Relaxed structures from a DFT study of SiGe (F-43m) with B on 1.56% of the Ge sites (3.7×10²⁰ cm⁻³); ordered alloy, periodic array of neutral dopants, at the undoped r2SCAN lattice

They can include metastable forms, forms that only their symmetry keeps from distorting, and reference structures, such as a clean host or a free molecule. Many lattices were held, and may come from another functional.

A doped cell (1 B, 63 Ge and 64 Si atoms), relaxed in r2SCAN on the undoped crystal's lattice:
128
Lattice="0 11.0936 11.0936 11.0936 0 11.0936 11.0936 11.0936 0" pbc="T T T"
B 0 0 0
Ge 2.715 2.715 0.016
Ge 5.547 5.547 0.006
Ge 8.378 8.378 0.016
Si 1.21 1.21 1.21
Si 9.883 9.883 1.21
Si 4.134 4.134 1.378
Si 6.96 6.96 1.378
Ge 2.715 0.016 2.715
Ge 0.016 2.715 2.715
Ge 11.078 8.378 2.715
Ge 8.378 11.078 2.715
Ge 5.54 2.773 2.773
Ge 2.773 5.54 2.773
Ge 8.321 5.553 2.773
Ge 5.553 8.321 2.773
Si 4.134 1.378 4.134
Si 1.378 4.134 4.134
Si 9.716 6.96 4.134
Si 6.96 9.716 4.134
Si 12.482 9.705 4.144
Si 9.705 12.482 4.144
Si 6.934 4.16 4.16
Si 4.16 6.934 4.16
Ge 5.547 0.006 5.547
Ge 2.773 2.773 5.54
Ge 0.006 5.547 5.547
Ge 5.547 5.547 5.547
Ge 11.087 5.547 5.547
Ge 8.321 8.321 5.54
Ge 13.864 8.323 5.543
Ge 5.547 11.087 5.547
Ge 11.094 11.094 5.534
Ge 8.323 13.864 5.543
Ge 8.321 2.773 5.553
Ge 2.773 8.321 5.553
Si 4.16 4.16 6.934
Si 6.934 6.934 6.934
Si 12.481 6.932 6.932
Si 9.709 9.709 6.928
Si 15.255 9.706 6.932
Si 6.932 12.481 6.932
Si 12.479 12.479 6.928
Si 9.706 15.255 6.932
Si 6.96 1.378 6.96
Si 9.716 4.134 6.96
Si 1.378 6.96 6.96
Si 4.134 9.716 6.96
Ge 5.553 2.773 8.321
Ge 8.321 5.54 8.321
Ge 13.864 5.543 8.323
Ge 2.773 5.553 8.321
Ge 5.54 8.321 8.321
Ge 11.093 8.319 8.319
Ge 16.644 8.323 8.323
Ge 8.319 11.093 8.319
Ge 13.868 11.094 8.319
Ge 5.543 13.864 8.323
Ge 11.094 13.868 8.319
Ge 8.323 16.644 8.323
Ge 8.378 0.016 8.378
Ge 11.078 2.715 8.378
Ge 0.016 8.378 8.378
Ge 2.715 11.078 8.378
Si 6.96 4.134 9.716
Si 12.482 4.144 9.705
Si 9.709 6.928 9.709
Si 15.255 6.932 9.706
Si 4.134 6.96 9.716
Si 6.928 9.709 9.709
Si 12.481 9.706 9.706
Si 18.043 9.705 9.705
Si 4.144 12.482 9.705
Si 9.706 12.481 9.706
Si 15.259 12.479 9.709
Si 6.932 15.255 9.706
Si 12.479 15.259 9.709
Si 9.705 18.043 9.705
Si 9.883 1.21 9.883
Si 1.21 9.883 9.883
Ge 8.378 2.715 11.078
Ge 5.547 5.547 11.087
Ge 11.094 5.534 11.094
Ge 8.319 8.319 11.093
Ge 13.868 8.319 11.094
Ge 2.715 8.378 11.078
Ge 5.534 11.094 11.094
Ge 11.094 11.094 11.094
Ge 16.653 11.094 11.094
Ge 8.319 13.868 11.094
Ge 13.868 13.868 11.093
Ge 11.094 16.653 11.094
Si 9.705 4.144 12.482
Si 6.932 6.932 12.481
Si 12.479 6.928 12.479
Si 4.144 9.705 12.482
Si 9.706 9.706 12.481
Si 15.259 9.709 12.479
Si 6.928 12.479 12.479
Si 12.481 12.481 12.481
Si 18.043 12.482 12.482
Si 9.709 15.259 12.479
Si 15.255 15.255 12.481
Si 12.482 18.043 12.482
Ge 8.323 5.543 13.864
Ge 5.543 8.323 13.864
Ge 11.094 8.319 13.868
Ge 8.319 11.094 13.868
Ge 13.868 11.093 13.868
Ge 11.093 13.868 13.868
Ge 16.644 13.864 13.864
Ge 13.864 16.644 13.864
Si 9.706 6.932 15.255
Si 6.932 9.706 15.255
Si 12.479 9.709 15.259
Si 9.709 12.479 15.259
Si 15.255 12.481 15.255
Si 12.481 15.255 15.255
Si 18.027 15.253 15.253
Si 15.253 18.027 15.253
Ge 8.323 8.323 16.644
Ge 13.864 13.864 16.644
Ge 16.64 16.64 16.64
Ge 11.094 11.094 16.653
Si 9.705 9.705 18.043
Si 12.482 12.482 18.043
Si 15.253 15.253 18.027
Si 18.027 18.027 18.027
